Monoclinic AlNbAs2Cl2 from first principles

AlNbAs2Cl2 was built from AlNbAs2Br2 (P2/m; itself made from SnSe2 by substitution) by replacing Br by Cl.

Structure relaxed by r2SCAN+D3(BJ) in the program VASP. Relaxed separately: PBE+D3(BJ) (VASP).

Computing times, on virtual CPUs of a shared server
Method | k-points | One run
r2SCAN+D3(BJ) (VASP) | 6×11×6 | not given
r2SCAN+D3(BJ) (GPAW) | 6×11×6 | 2.2 min on 4 CPUs
PBE+D3(BJ) (VASP) | 6×11×6 | not given
One run is the wall time to compute the 6-atom cell from scratch, at fixed geometry with those k-points, plus any analysis of its bands, orbitals and charges, which differs between methods.

A machine-learned potential finds that this structure, once disturbed, distorts and gains at least 28 meV per atom. The density of states is a broadened average over interpolated bands, and can be 20% or more from the value at the Fermi level itself.

data_AlNbAs2Cl2
_symmetry_space_group_name_H-M 'P2/m'
_symmetry_Int_Tables_number 10
_cell_length_a 6.198
_cell_length_b 3.018
_cell_length_c 6.693
_cell_angle_alpha 90
_cell_angle_beta 96.77
_cell_angle_gamma 90
loop_
_atom_site_label
_atom_site_fract_x
_atom_site_fract_y
_atom_site_fract_z
Al1 0 0 0
As1 0.7388 0.5 0.1594
Cl1 0.256 0 0.3435
Nb1 0 0.5 0.5

Property | Method and value
Formation energy (eV/atom) | r2SCAN+D3(BJ) gives −0.589, PBE+D3(BJ) gives −0.490
Volume per atom (Å³) | r2SCAN+D3(BJ) gives 20.72, PBE+D3(BJ) gives 20.09
Density of states at E_F (states/eV per atom) | r2SCAN+D3(BJ) gives 0.36, PBE+D3(BJ) gives 0.41

It has no band gap in r2SCAN+D3(BJ), and the states at the Fermi level are mainly Nb d and As p.